Relaxed structures: Cd3Zn3S5Te

One point defect at a time was put into Cd3Zn3S5Te: S vacancy (site 1 of 5); S vacancy (site 5 of 5); Zn-on-Cd antisite (site 3 of 3). The perfect cell has 36 atoms. Its lattice was held, and the atoms relaxed.

Cd3Zn3S5Te (P3m1), relaxed in PBE (GPAW):
{"group": "P3m1", "cell": {"a": 4.1, "c": 20.154}, "sites": [["Cd", "1a", 0, 0, 0.5121], ["Cd", "1c", "2/3", "1/3", 0.158], ["Cd", "1c", "2/3", "1/3", 0.835], ["S", "1a", 0, 0, 0.8806], ["S", "1b", "1/3", "2/3", 0.2037], ["S", "1b", "1/3", "2/3", 0.5582], ["S", "1c", "2/3", "1/3", 0.0311], ["S", "1c", "2/3", "1/3", 0.7081], ["Te", "1a", 0, 0, 0.3719], ["Zn", "1a", 0, 0, 0.9972], ["Zn", "1b", "1/3", "2/3", 0.3195], ["Zn", "1b", "1/3", "2/3", 0.6747]]}

A neutral S vacancy (site 1 of 5) in Cd3Zn3S5Te (P3m1), 36-atom cell, relaxed in PBE (GPAW):
35
Lattice="6.1507 3.5511 0 6.1507 -3.5511 0 0 0 -20.1544" pbc="T T T"
Zn 3.453 0.278 -19.975
Zn 6.068 2.851 -19.975
S 8.061 -0.081 -18.01
S 3.962 -0.059 -17.763
S 6.03 3.46 -17.763
Cd 6.101 -1.213 -16.905
Cd 10.055 -1.208 -16.856
Cd 8.082 2.209 -16.856
S 6.104 -1.211 -14.344
S 10.192 -1.207 -14.311
S 8.151 2.328 -14.311
Zn 8.154 -2.387 -13.601
Zn 6.11 1.153 -13.601
Zn 10.209 1.159 -13.612
S 4.108 -2.363 -11.273
S 8.2 -2.364 -11.255
S 6.154 1.181 -11.255
Cd 6.149 -3.546 -10.292
Cd 4.104 -0.004 -10.292
Cd 8.22 0.011 -10.284
Te 6.267 -3.482 -7.469
Te 4.219 0.065 -7.469
Te 8.407 0.119 -7.456
Zn 8.311 -2.258 -6.435
Zn 6.3 1.225 -6.435
Zn 4.317 -2.242 -6.259
S 8.287 -2.217 -4.111
S 6.324 1.182 -4.111
S 4.44 -2.172 -3.905
Cd 2.21 -1.073 -3.386
Cd 4.277 2.45 -3.386
Cd 6.53 -0.965 -2.529
S 4.047 2.295 -0.75
S 8.111 2.357 -0.75
Zn 7.865 -0.194 -0.346

A neutral S vacancy (site 5 of 5) in Cd3Zn3S5Te (P3m1), 36-atom cell, relaxed in PBE (GPAW):
{"group": "P31m", "cell": {"a": 7.102, "c": 20.154}, "sites": [["Cd", "1a", 0, 0, 0.485], ["Cd", "2b", "1/3", "2/3", 0.4864], ["Cd", "3c", 0, 0.2683, 0.1592], ["Cd", "3c", 0, 0.3338, 0.8442], ["S", "2b", "1/3", "2/3", 0.126], ["S", "3c", 0, 0.3299, 0.288], ["S", "3c", 0, 0.3304, 0.9731], ["S", "3c", 0, 0.6653, 0.4398], ["S", "3c", 0, 0.6668, 0.7984], ["Te", "1a", 0, 0, 0.6278], ["Te", "2b", "1/3", "2/3", 0.6285], ["Zn", "1a", 0, 0, 0.9956], ["Zn", "2b", "1/3", "2/3", 0.012], ["Zn", "3c", 0, 0.6672, 0.6811], ["Zn", "3c", 0, 0.6676, 0.3218]]}

A neutral Zn-on-Cd antisite (site 3 of 3) in Cd3Zn3S5Te (P3m1), 36-atom cell, relaxed in PBE (GPAW):
{"group": "P31m", "cell": {"a": 7.102, "c": 20.154}, "sites": [["Cd", "2b", "1/3", "2/3", 0.4885], ["Cd", "3c", 0, 0.3338, 0.1663], ["Cd", "3c", 0, 0.3347, 0.8408], ["S", "1a", 0, 0, 0.1202], ["S", "2b", "1/3", "2/3", 0.12], ["S", "3c", 0, 0.3336, 0.9683], ["S", "3c", 0, 0.3355, 0.2938], ["S", "3c", 0, 0.6688, 0.7944], ["S", "3c", 0, 0.6833, 0.4452], ["Te", "1a", 0, 0, 0.619], ["Te", "2b", "1/3", "2/3", 0.6284], ["Zn", "1a", 0, 0, 0.0029], ["Zn", "1a", 0, 0, 0.4833], ["Zn", "2b", "1/3", "2/3", 0.0029], ["Zn", "3c", 0, 0.6697, 0.3281], ["Zn", "3c", 0, 0.6736, 0.6781]]}
